Relaxed structures: Sn3F8

In Sn3F8, one Sn atom in 12 (6-fold site) was replaced by Ge, As or In. All runs used one cell of 44 atoms, in which the atoms and the lattice relaxed.

Ge substituting for Sn (6-fold site) in Sn3F8 (P21/c), 1 in 12, relaxed in r2SCAN+rVV10:
{"group": "P-1", "cell": {"a": 7.257, "b": 7.278, "c": 12.327, "alpha": 89.79, "beta": 89.53, "gamma": 87.64}, "sites": [["F", "2i", 0.0582, 0.269, 0.4605], ["F", "2i", 0.0584, 0.8975, 0.1449], ["F", "2i", 0.0741, 0.243, 0.0551], ["F", "2i", 0.0949, 0.4498, 0.6324], ["F", "2i", 0.1168, 0.7828, 0.752], ["F", "2i", 0.22, 0.3817, 0.2527], ["F", "2i", 0.2248, 0.5721, 0.4496], ["F", "2i", 0.245, 0.5621, 0.045], ["F", "2i", 0.2519, 0.9301, 0.5512], ["F", "2i", 0.255, 0.9395, 0.9551], ["F", "2i", 0.2774, 0.118, 0.7445], ["F", "2i", 0.3815, 0.7221, 0.2491], ["F", "2i", 0.4033, 0.0656, 0.3552], ["F", "2i", 0.4216, 0.2586, 0.9447], ["F", "2i", 0.4417, 0.6026, 0.8552], ["F", "2i", 0.4472, 0.2549, 0.5449], ["Ge", "1g", 0, 0.5, 0.5], ["Sn", "1a", 0, 0, 0], ["Sn", "1e", 0.5, 0.5, 0], ["Sn", "1f", 0.5, 0, 0.5], ["Sn", "2i", 0.021, 0.5358, 0.8289], ["Sn", "2i", 0.0317, 0.0228, 0.6674], ["Sn", "2i", 0.4582, 0.4817, 0.3363], ["Sn", "2i", 0.4834, 0.9659, 0.1682]]}

Ge substituting for Sn (6-fold site) in Sn3F8 (P21/c), 1 in 12, relaxed in rVV10:
{"group": "P-1", "cell": {"a": 7.386, "b": 7.408, "c": 12.441, "alpha": 91.39, "beta": 90.68, "gamma": 91.97}, "sites": [["F", "2i", 0.0562, 0.7327, 0.4647], ["F", "2i", 0.06, 0.1029, 0.1485], ["F", "2i", 0.0741, 0.7566, 0.0518], ["F", "2i", 0.0931, 0.5519, 0.6371], ["F", "2i", 0.1245, 0.2168, 0.7532], ["F", "2i", 0.2217, 0.6262, 0.2538], ["F", "2i", 0.2264, 0.4292, 0.453], ["F", "2i", 0.2439, 0.4399, 0.0399], ["F", "2i", 0.2483, 0.065, 0.5451], ["F", "2i", 0.2562, 0.0594, 0.9601], ["F", "2i", 0.2752, 0.8721, 0.7425], ["F", "2i", 0.3743, 0.2757, 0.2475], ["F", "2i", 0.4082, 0.9316, 0.3507], ["F", "2i", 0.4231, 0.7434, 0.9495], ["F", "2i", 0.4389, 0.3998, 0.8509], ["F", "2i", 0.45, 0.7431, 0.5389], ["Ge", "1g", 0, 0.5, 0.5], ["Sn", "1a", 0, 0, 0], ["Sn", "1e", 0.5, 0.5, 0], ["Sn", "1f", 0.5, 0, 0.5], ["Sn", "2i", 0.0212, 0.4642, 0.8303], ["Sn", "2i", 0.0298, 0.9759, 0.6654], ["Sn", "2i", 0.4598, 0.5181, 0.3371], ["Sn", "2i", 0.4858, 0.033, 0.1666]]}

As substituting for Sn (6-fold site) in Sn3F8 (P21/c), 1 in 12, spin-polarized, relaxed in r2SCAN+rVV10:
44
Lattice="-5.0085 5.2294 -0.081 -5.0544 -5.2841 -0.0833 0.2188 -0.0023 12.4855" pbc="T T T"
Sn -9.975 -0.061 -0.133
F -6.571 -1.039 0.476
F -5.871 -3.604 0.557
F -1.512 -1 0.572
F -5.825 1.685 0.574
F -4.135 -0.181 1.648
F -9.197 -0.248 1.662
Sn -7.417 2.369 1.998
Sn -2.311 2.417 2.06
F -6.671 0.567 2.934
F -5.739 -2.055 2.987
F -1.617 0.626 3.054
F -5.791 3.181 3.075
Sn -5.097 -0.25 4.074
Sn -5.074 4.954 4.113
F -3.374 -2.893 4.444
F -3.311 2.558 4.76
F -6.665 -0.963 5.314
F -1.832 -0.895 5.397
F -6.15 -3.532 5.54
F -5.96 1.627 5.57
As -7.495 -2.613 6.211
Sn -2.521 -2.579 6.195
F -3.343 1.003 6.731
F -4.11 -1.583 6.79
F -8.457 1.008 6.815
F -4.611 4.104 6.77
F -6.708 2.807 7.899
F -6.224 -3.696 8.221
Sn -4.787 0.29 8.236
Sn -9.708 0.121 8.292
F -7.964 -0.755 9.068
F -3.933 2.038 9.223
F -3.212 -0.625 9.303
F -3.887 -3.381 9.354
Sn -7.323 -2.579 10.233
Sn -2.346 -2.348 10.328
F -5.622 0.241 10.626
F -0.535 0.219 10.73
F -3.967 -1.691 11.708
F -3.863 3.576 11.703
F -8.193 0.985 11.815
F -3.187 0.999 11.767
Sn -4.783 0 12.388

In substituting for Sn (6-fold site) in Sn3F8 (P21/c), 1 in 12, relaxed in r2SCAN+rVV10:
{"group": "P-1", "cell": {"a": 7.265, "b": 7.323, "c": 12.24, "alpha": 89.69, "beta": 89.87, "gamma": 87.28}, "sites": [["F", "2i", 0.0587, 0.3936, 0.6447], ["F", "2i", 0.0624, 0.7464, 0.956], ["F", "2i", 0.0862, 0.7369, 0.5545], ["F", "2i", 0.0989, 0.2774, 0.255], ["F", "2i", 0.1006, 0.9399, 0.1466], ["F", "2i", 0.2255, 0.0571, 0.5441], ["F", "2i", 0.2282, 0.8957, 0.7526], ["F", "2i", 0.2436, 0.0762, 0.9463], ["F", "2i", 0.2519, 0.4293, 0.4533], ["F", "2i", 0.2571, 0.4199, 0.0545], ["F", "2i", 0.2757, 0.6058, 0.2474], ["F", "2i", 0.3906, 0.2279, 0.7475], ["F", "2i", 0.3975, 0.565, 0.8556], ["F", "2i", 0.4277, 0.7428, 0.4476], ["F", "2i", 0.4308, 0.0856, 0.3418], ["F", "2i", 0.4369, 0.7515, 0.047], ["In", "1f", 0.5, 0, 0.5], ["Sn", "1a", 0, 0, 0], ["Sn", "1e", 0.5, 0.5, 0], ["Sn", "1g", 0, 0.5, 0.5], ["Sn", "2i", 0.0064, 0.0322, 0.3403], ["Sn", "2i", 0.0305, 0.5149, 0.1661], ["Sn", "2i", 0.4728, 0.9886, 0.8284], ["Sn", "2i", 0.4876, 0.4697, 0.6623]]}

In substituting for Sn (6-fold site) in Sn3F8 (P21/c), 1 in 12, relaxed in rVV10:
{"group": "P-1", "cell": {"a": 7.372, "b": 7.508, "c": 12.312, "alpha": 91.28, "beta": 91.67, "gamma": 92.24}, "sites": [["F", "2i", 0.0583, 0.6114, 0.648], ["F", "2i", 0.0614, 0.2538, 0.9632], ["F", "2i", 0.0914, 0.2684, 0.5567], ["F", "2i", 0.103, 0.0568, 0.1515], ["F", "2i", 0.1072, 0.7197, 0.2569], ["F", "2i", 0.2186, 0.9462, 0.5303], ["F", "2i", 0.2293, 0.1091, 0.7536], ["F", "2i", 0.2444, 0.924, 0.9505], ["F", "2i", 0.2528, 0.5688, 0.4586], ["F", "2i", 0.2562, 0.5774, 0.0521], ["F", "2i", 0.2743, 0.3823, 0.245], ["F", "2i", 0.3828, 0.7727, 0.7447], ["F", "2i", 0.3933, 0.4387, 0.851], ["F", "2i", 0.4258, 0.917, 0.338], ["F", "2i", 0.4313, 0.2575, 0.4526], ["F", "2i", 0.4402, 0.2474, 0.0399], ["In", "1f", 0.5, 0, 0.5], ["Sn", "1a", 0, 0, 0], ["Sn", "1e", 0.5, 0.5, 0], ["Sn", "1g", 0, 0.5, 0.5], ["Sn", "2i", 0.0145, 0.9618, 0.3424], ["Sn", "2i", 0.0281, 0.4819, 0.1645], ["Sn", "2i", 0.4735, 0.009, 0.8312], ["Sn", "2i", 0.4864, 0.5326, 0.6603]]}
